Crystal record: HgZn7S8 (Pm)

The starting structure is that of ZnS (P6_3mc), with 1/8 of the Zn replaced by Hg in one ordered arrangement.

We optimised the atoms and lattice with plane-wave PBE in VASP, keeping the symmetry. We then ran the hybrid HSE06@PBE (GPAW) on the result. For comparison we relaxed it with the machine-learned potential SevenNet-l3i5.

Computing times, on virtual CPUs of a shared server
Method | k-points | One run
PBE (VASP) | 4×7×2 | not given
GLLB-SC (GPAW) | 4×7×2 | 2.5 min on 2 CPUs
HSE06@PBE (GPAW) | 2×4×1 | 2.5 min on 4 CPUs
SevenNet-l3i5 | n/a | under 1 s on 1 CPU
One run is the wall time to compute the 16-atom cell from scratch, at fixed geometry with those k-points, plus any analysis of its bands, orbitals and charges, which differs between methods.

Spin-orbit coupling is left out of the properties listed below, though the crystal holds Hg. The formation energy's elemental references include the S8 molecule.

The crystal is monoclinic (Pm). Its primitive cell in extended XYZ format, in Å:
16
Lattice="6.7494 0 -0.0025 0 3.8848 0 -0.0047 0 12.7954" pbc="T T T"
S 1.108 1.942 2.37
S 5.497 1.942 5.53
S 1.121 1.942 8.998
S 5.613 1.942 11.997
S 4.516 0 2.354
S 2.381 0 5.439
S 4.488 0 8.787
S 2.259 0 12.047
Zn 1.11 1.942 12.795
Zn 5.612 1.942 3.16
Zn 5.587 1.942 9.627
Zn 4.513 0 -0.001
Zn 2.266 0 3.097
Zn 4.496 0 6.394
Zn 2.279 0 9.685
Hg 1.109 1.942 6.463

Property | Method and value
Band gap (eV) | PBE gives 1.38, HSE06@PBE gives 2.42
Formation energy (eV/atom) | PBE gives −0.703, SevenNet-l3i5 gives −0.711
Volume per atom (Å³) | PBE gives 20.97, SevenNet-l3i5 gives 21.05
Bulk modulus (GPa) | SevenNet-l3i5 gives 65
Harmonic-mean electron mass (m_e) | PBE gives 0.155

In PBE the gap is direct; the valence edge is mainly S p; the conduction edge is mainly S s and Zn s. Local-orbital revPBE+D3(BJ) in the program CP2K has no result, as it failed a test of convergence.

At 0 K, SevenNet-l3i5 finds no imaginary vibration in a supercell of 64 atoms.